Relaxed structures: Ni2B

One point defect at a time was put into Ni2B: Ni-on-B antisite; Ni vacancy; H interstitial. The perfect cell has 24 atoms. Its lattice was held, and the atoms relaxed.

A neutral Ni-on-B antisite in Ni2B (I4/mcm), 24-atom cell, relaxed in PBE (VASP):
{"group": "I422", "cell": {"a": 7.035, "c": 8.529}, "sites": [["B", "2b", 0, 0, 0.5], ["B", "4c", 0, 0.5, 0], ["B", "4d", 0, 0.5, 0.25], ["B", "4e", 0, 0, 0.2449], ["Ni", "2a", 0, 0, 0], ["Ni", "16k", 0.0815, 0.2689, 0.1306], ["Ni", "16k", 0.0844, 0.2453, 0.6239]]}

A neutral Ni vacancy in Ni2B (I4/mcm), 24-atom cell, relaxed in PBE (VASP):
{"group": "Imm2", "cell": {"a": 7.035, "b": 8.529, "c": 7.035}, "sites": [["B", "8e", 0.2479, 0.1237, 0.2521], ["B", "8e", 0.2497, 0.3749, 0.2472], ["Ni", "2a", 0, 0, 0.1683], ["Ni", "2a", 0, 0, 0.8244], ["Ni", "2b", 0, 0.5, 0.1577], ["Ni", "4c", 0.1675, 0.5, 0.5065], ["Ni", "4c", 0.1715, 0, 0.4943], ["Ni", "4d", 0, 0.2526, 0.3328], ["Ni", "4d", 0, 0.2647, 0.6779], ["Ni", "8e", 0.1707, 0.2489, 0.9998]]}

A neutral H interstitial in Ni2B (I4/mcm), 24-atom cell, relaxed in PBE (VASP):
{"group": "I-4m2", "cell": {"a": 7.035, "c": 8.529}, "sites": [["B", "8g", 0.2461, 0.2461, 0], ["B", "8h", 0.2492, 0.2508, 0.25], ["H", "2b", 0, 0, 0.5], ["Ni", "8i", 0, 0.1688, 0.1258], ["Ni", "8i", 0, 0.1746, 0.6277], ["Ni", "8i", 0, 0.3308, 0.8765], ["Ni", "8i", 0, 0.3312, 0.3749]]}
